Cubic NaLiAgSb from first principles

The starting structure is a calculated one from the Alexandria database (agm001350074).

Method
We optimised the atoms and lattice with plane-wave HSE06 in VASP, keeping the symmetry. We then ran RPA@r2SCAN (VASP) on the result. For comparison we relaxed it with r2SCAN (VASP) and the machine-learned potential PET-OMat-S.

Computing times, on virtual CPUs of a shared Intel Xeon server
Method | k-points | One run
HSE06 (VASP) | 5×5×5 | not given
r2SCAN (VASP) | 8×8×8 | not given
r2SCAN+D3(BJ) (GPAW) | 8×8×8 | 74 s on 2 CPUs
TASK (VASP) | 8×8×8 | not given
HSE12s (VASP) | 3×3×3 | not given
RPA@r2SCAN (VASP) | n/a | not given
PET-OMat-S | n/a | under 1 s on 1 CPU
One run is the wall time to compute the 4-atom cell from scratch, at fixed geometry with those k-points, plus any analysis of its bands, orbitals and charges, which differs between methods. Semilocal runs correct the energies, forces and stresses of HSE06 (VASP) and HSE12s (VASP) for a coarse k-mesh, and a single run's time leaves them out. The RPA's time for a cell covers about twenty starts of its program, on the primitive cell and several k-meshes, which count as one run.

Spin-orbit coupling is left out of the properties listed below, though the crystal holds Sb. The RPA's numerical error is about 5 meV per atom in a crystal with a clear gap and 15 in one without, or at times three times that, so it doesn't resolve smaller differences.

Structure
The crystal is cubic, F-43m (No. 216), with a = 6.853 Å. Its sites are Li 4c (1/4, 1/4, 1/4); Na 4a (0, 0, 0); Ag 4d (1/4, 1/4, 3/4); Sb 4b (0, 0, 1/2).

Properties
Property | Method and value
Band gap (eV) | HSE06 gives 0.56, r2SCAN gives 0.45
Formation energy (eV/atom) | HSE06 gives −0.455, r2SCAN gives −0.464, RPA@r2SCAN gives −0.454, PET-OMat-S gives −0.373
Volume per atom (Å³) | HSE06 gives 20.12, r2SCAN gives 19.95, PET-OMat-S gives 20.56
Bulk modulus (GPa) | PET-OMat-S gives 40
Harmonic-mean electron mass (m_e) | r2SCAN gives 0.045
Harmonic-mean hole mass (m_e) | r2SCAN gives 0.10

In HSE06 the valence edge is mainly Sb p; the conduction edge is mainly Sb s and Ag s. TASK in the program VASP disagrees on the band gap, giving 1.08 eV. All-electron LDA in the program Elk disagrees on the band gap, giving 0.00 eV.

Stability
At 0 K, PBEsol in the program Quantum ESPRESSO finds no imaginary vibration at the zone centre.